Relaxed structures: AgAl3

A uniaxial stress strained AgAl3 along [010]. Positive strain is tensile. The atoms and the rest of the lattice relaxed, so that the only stress is the imposed one.

AgAl3 (Cmmm), -0.8% uniaxial strain along [010], relaxed in PBEsol (Quantum ESPRESSO):
{"group": "Cmmm", "cell": {"a": 5.699, "b": 7.939, "c": 2.865}, "sites": [["Ag", "2c", 0, 0.5, 0.5], ["Al", "2d", 0, 0, 0.5], ["Al", "4e", 0.25, 0.25, 0]]}

AgAl3 (Cmmm), +0.8% uniaxial strain along [010], relaxed in PBEsol (Quantum ESPRESSO):
{"group": "Cmmm", "cell": {"a": 5.634, "b": 8.067, "c": 2.875}, "sites": [["Ag", "2c", 0, 0.5, 0.5], ["Al", "2d", 0, 0, 0.5], ["Al", "4e", 0.25, 0.25, 0]]}

AgAl3 (Cmmm), +1.6% uniaxial strain along [010], relaxed in PBEsol (Quantum ESPRESSO):
{"group": "Cmmm", "cell": {"a": 5.614, "b": 8.131, "c": 2.877}, "sites": [["Ag", "2c", 0, 0.5, 0.5], ["Al", "2d", 0, 0, 0.5], ["Al", "4e", 0.25, 0.25, 0]]}

AgAl3 (Cmmm), +1.6% uniaxial strain along [010], other dimensions held, relaxed in PBEsol (Quantum ESPRESSO):
{"group": "Cmmm", "cell": {"a": 5.667, "b": 8.131, "c": 2.87}, "sites": [["Ag", "2c", 0, 0.5, 0.5], ["Al", "2d", 0, 0, 0.5], ["Al", "4e", 0.25, 0.25, 0]]}
